Relaxed structures: YSc2In2N5

Films of YSc2In2N5 with (010) faces were cut to different thicknesses. Each has the bulk's composition, and bare surfaces. Indices refer to the conventional cell of the ordered crystal (Immm). The in-plane lattice was held at the bulk's, and all atoms relaxed.

The (010) surface of YSc2In2N5 (Immm), 4.7 Å film, relaxed in PBEsol (VASP):
20
Lattice="16.2975 0 0 0 3.2692 0 0 0 15.3287" pbc="T T F"
N 1.739 0 6.349
N 14.558 0 6.349
Y 0 1.635 6.339
N 4.86 0 6.645
N 11.437 0 6.645
Sc 3.286 1.635 6.554
Sc 13.011 1.635 6.554
N 8.149 0 6.66
In 6.491 1.635 6.683
In 9.806 1.635 6.683
In 1.658 0 8.646
In 14.64 0 8.646
N 0 1.635 8.669
N 3.289 1.635 8.684
N 13.009 1.635 8.684
Sc 4.862 0 8.774
Sc 11.435 0 8.774
Y 8.149 0 8.99
N 6.41 1.635 8.98
N 9.888 1.635 8.98

The (010) surface of YSc2In2N5 (Immm), 7.0 Å film, relaxed in PBEsol (VASP):
30
Lattice="16.2975 0 0 0 3.2692 0 0 0 17.6574" pbc="T T F"
N 8.149 0 6.415
N 1.737 0 6.544
N 14.561 0 6.544
Y 0 1.635 6.548
In 6.481 1.635 6.488
In 9.817 1.635 6.488
N 4.839 0 6.579
N 11.458 0 6.579
Sc 3.317 1.635 6.661
Sc 12.98 1.635 6.661
In 1.698 0 8.829
Sc 4.959 0 8.829
Y 8.149 0 8.829
Sc 11.338 0 8.829
In 14.599 0 8.829
N 0 1.635 8.829
N 3.414 1.635 8.829
N 6.474 1.635 8.829
N 9.824 1.635 8.829
N 12.884 1.635 8.829
Sc 3.317 1.635 10.996
Sc 12.98 1.635 10.996
N 1.737 0 11.114
N 4.839 0 11.079
N 11.458 0 11.079
N 14.561 0 11.114
Y 0 1.635 11.109
N 8.149 0 11.243
In 6.481 1.635 11.17
In 9.817 1.635 11.17

The (010) surface of YSc2In2N5 (Immm), 9.3 Å film, relaxed in PBEsol (VASP):
40
Lattice="16.2975 0 0 0 3.2692 0 0 0 19.9861" pbc="T T F"
Y 0 1.635 6.443
N 1.752 0 6.466
N 8.149 0 6.504
N 14.546 0 6.466
N 4.862 0 6.628
N 11.435 0 6.628
Sc 3.328 1.635 6.642
In 6.484 1.635 6.565
In 9.813 1.635 6.565
Sc 12.969 1.635 6.642
In 1.687 0 8.744
In 14.611 0 8.744
N 0 1.635 8.72
N 3.383 1.635 8.804
N 12.914 1.635 8.804
Sc 4.903 0 8.875
Y 8.149 0 8.906
Sc 11.394 0 8.875
N 6.449 1.635 8.921
N 9.849 1.635 8.921
N 1.7 0 11.066
N 14.598 0 11.066
Y 0 1.635 11.08
Sc 3.245 1.635 11.111
Sc 13.052 1.635 11.111
N 4.766 0 11.182
N 11.532 0 11.182
In 6.462 1.635 11.242
In 9.835 1.635 11.242
N 8.149 0 11.267
Sc 4.82 0 13.344
Sc 11.477 0 13.344
In 1.665 0 13.422
In 14.633 0 13.422
N 3.287 1.635 13.358
N 13.011 1.635 13.358
Y 8.149 0 13.543
N 0 1.635 13.482
N 6.397 1.635 13.52
N 9.9 1.635 13.52
